Relaxed structures: Mo2S3Se

A uniaxial stress strained Mo2S3Se along [1-100]. Positive strain is tensile. The atoms and the rest of the lattice relaxed, so that the only stress is the imposed one.

Mo2S3Se (P3m1), +1.2% uniaxial strain along [1-100], relaxed in PBE+D3(BJ) (VASP):
{"group": "Cm", "cell": {"a": 5.573, "b": 3.171, "c": 12.209, "beta": 90.0}, "sites": [["Mo", "2a", 0.167, 0.5, 0.7476], ["Mo", "2a", 0.3331, 0, 0.2575], ["S", "2a", 0.1655, 0.5, 0.3833], ["S", "2a", 0.3344, 0, 0.6205], ["S", "2a", 0.3345, 0, 0.8744], ["Se", "2a", 0.1655, 0.5, 0.1167]]}

Mo2S3Se (P3m1), +2.4% uniaxial strain along [1-100], relaxed in PBE+D3(BJ) (VASP):
{"group": "Cm", "cell": {"a": 5.639, "b": 3.163, "c": 12.188, "beta": 90.0}, "sites": [["Mo", "2a", 0.1677, 0.5, 0.7476], ["Mo", "2a", 0.3325, 0, 0.2575], ["S", "2a", 0.164, 0.5, 0.383], ["S", "2a", 0.3359, 0, 0.6207], ["S", "2a", 0.3359, 0, 0.8743], ["Se", "2a", 0.1641, 0.5, 0.117]]}

Mo2S3Se (P3m1), +3.6% uniaxial strain along [1-100], relaxed in PBE+D3(BJ) (VASP):
{"group": "Cm", "cell": {"a": 5.705, "b": 3.156, "c": 12.166, "beta": 90.01}, "sites": [["Mo", "2a", 0.1682, 0.5, 0.7476], ["Mo", "2a", 0.332, 0, 0.2575], ["S", "2a", 0.1627, 0.5, 0.3828], ["S", "2a", 0.337, 0, 0.6209], ["S", "2a", 0.3371, 0, 0.8741], ["Se", "2a", 0.1629, 0.5, 0.1172]]}

Mo2S3Se (P3m1), +3.6% uniaxial strain along [1-100], other dimensions held, relaxed in PBE+D3(BJ) (VASP):
{"group": "Cm", "cell": {"a": 5.705, "b": 3.179, "c": 12.23, "beta": 90.0}, "sites": [["Mo", "2a", 0.1681, 0.5, 0.2524], ["Mo", "2a", 0.3321, 0, 0.7426], ["S", "2a", 0.1632, 0.5, 0.6181], ["S", "2a", 0.3366, 0, 0.3782], ["S", "2a", 0.3366, 0, 0.1268], ["Se", "2a", 0.1634, 0.5, 0.8819]]}
